IrNi12Ga3 (P4/mmm)

This crystal was built from RuNi12Ga3 (P4/mmm) by replacing Ru by Ir.

We optimised the atoms and lattice with plane-wave r2SCAN in VASP, keeping the symmetry. For comparison we relaxed it with PBEsol (VASP) and the machine-learned potential MACE-MPA-0.

Computing times, on virtual CPUs of a shared Intel Xeon server
Method | k-points | One run
r2SCAN (VASP) | 9×9×2 | not given
r2SCAN (GPAW) | 9×9×2 | 37 min on 8 CPUs
PBEsol (VASP) | 9×9×2 | not given
MS-PBEl (VASP) | 9×9×2 | not given
MACE-MPA-0 | n/a | under 1 s on 1 CPU
One run is the wall time to compute the 16-atom cell from scratch, at fixed geometry with those k-points, plus any analysis of its bands, orbitals and charges, which differs between methods.

r2SCAN tends to overstate a metal's moments. The density of states is a broadened average over interpolated bands, and can be 20% or more from the value at the Fermi level itself. The spins were started parallel, and another order may lie lower.

data_IrNi12Ga3
_symmetry_space_group_name_H-M 'P4/mmm'
_symmetry_Int_Tables_number 123
_cell_length_a 3.562
_cell_length_b 3.562
_cell_length_c 14.143
_cell_angle_alpha 90
_cell_angle_beta 90
_cell_angle_gamma 90
loop_
_atom_site_label
_atom_site_fract_x
_atom_site_fract_y
_atom_site_fract_z
Ni1 0 0 0
Ni2 0 0 0.5
Ni3 0 0 0.251
Ni4 0 0.5 0.127
Ni5 0 0.5 0.3758
Ga1 0.5 0.5 0.5
Ga2 0.5 0.5 0.2538
Ir1 0.5 0.5 0

Formation energy (eV/atom): r2SCAN gives −0.207, PBEsol gives −0.239, MACE-MPA-0 gives −0.209
Spin moment per atom (μB): r2SCAN gives 0.32, PBEsol gives 0.20
Volume per atom (Å³): r2SCAN gives 11.21, PBEsol gives 11.08, MACE-MPA-0 gives 11.58
Bulk modulus (GPa): MACE-MPA-0 gives 187
Density of states within 0.4 eV of E_F (states/eV per atom): r2SCAN gives 0.81, PBEsol gives 1.14

It has no band gap in r2SCAN, and the states at the Fermi level are mainly Ni d.

At 0 K, MACE-MPA-0 finds no imaginary vibration in a supercell of 64 atoms.